Relaxed structures: LaAgZn2

In LaAgZn2, every La atom was replaced by Ca, Y or Lu. Each began in the structure of LaAgZn2, and the atoms and the lattice relaxed within its symmetry.

LaAgZn2 (R-3m), relaxed in PBEsol:
{"group": "R-3m", "cell": {"a": 4.436, "c": 14.758}, "sites": [["Ag", "3b", 0, 0, 0.5], ["La", "3a", 0, 0, 0], ["Zn", "6c", 0, 0, 0.2106]]}

LaAgZn2 (R-3m), relaxed in r2SCAN+SOC:
{"group": "R-3m", "cell": {"a": 4.452, "c": 15.271}, "sites": [["Ag", "3b", 0, 0, 0.5], ["La", "3a", 0, 0, 0], ["Zn", "6c", 0, 0, 0.2084]]}

CaAgZn2 (R-3m), relaxed in PBEsol:
{"group": "R-3m", "cell": {"a": 4.416, "c": 14.595}, "sites": [["Ag", "3b", 0, 0, 0.5], ["Ca", "3a", 0, 0, 0], ["Zn", "6c", 0, 0, 0.2048]]}

CaAgZn2 (R-3m), relaxed in r2SCAN+SOC:
{"group": "R-3m", "cell": {"a": 4.438, "c": 14.991}, "sites": [["Ag", "3b", 0, 0, 0.5], ["Ca", "3a", 0, 0, 0], ["Zn", "6c", 0, 0, 0.2018]]}

YAgZn2 (Fm-3m), relaxed in PBEsol:
{"group": "Fm-3m", "cell": {"a": 6.572}, "sites": [["Ag", "4b", 0, 0, 0.5], ["Y", "4a", 0, 0, 0], ["Zn", "8c", 0.25, 0.25, 0.25]]}

YAgZn2 (Fm-3m), relaxed in r2SCAN+SOC:
{"group": "Fm-3m", "cell": {"a": 6.637}, "sites": [["Ag", "4b", 0, 0, 0.5], ["Y", "4a", 0, 0, 0], ["Zn", "8c", 0.25, 0.25, 0.25]]}

LuAgZn2 (Fm-3m), unstable to distortion according to a learned potential, relaxed in PBEsol:
{"group": "Fm-3m", "cell": {"a": 6.48}, "sites": [["Ag", "4b", 0, 0, 0.5], ["Lu", "4a", 0, 0, 0], ["Zn", "8c", 0.25, 0.25, 0.25]]}

LuAgZn2 (Fm-3m), unstable to distortion according to a learned potential, relaxed in r2SCAN+SOC:
{"group": "Fm-3m", "cell": {"a": 6.527}, "sites": [["Ag", "4b", 0, 0, 0.5], ["Lu", "4a", 0, 0, 0], ["Zn", "8c", 0.25, 0.25, 0.25]]}

LuAgZn2 (R-3m), held on the lattice of LaAgZn2, relaxed in r2SCAN:
{"group": "R-3m", "cell": {"a": 4.454, "c": 15.266}, "sites": [["Ag", "3b", 0, 0, 0.5], ["Lu", "3a", 0, 0, 0], ["Zn", "6c", 0, 0, 0.2126]]}

LuAgZn2 (R-3m), held on the lattice of LaAgZn2, relaxed in PBEsol:
{"group": "R-3m", "cell": {"a": 4.436, "c": 14.758}, "sites": [["Ag", "3b", 0, 0, 0.5], ["Lu", "3a", 0, 0, 0], ["Zn", "6c", 0, 0, 0.2148]]}

LuAgZn2 (R-3m), held on the lattice of LaAgZn2, relaxed in r2SCAN+SOC:
{"group": "R-3m", "cell": {"a": 4.452, "c": 15.271}, "sites": [["Ag", "3b", 0, 0, 0.5], ["Lu", "3a", 0, 0, 0], ["Zn", "6c", 0, 0, 0.2127]]}
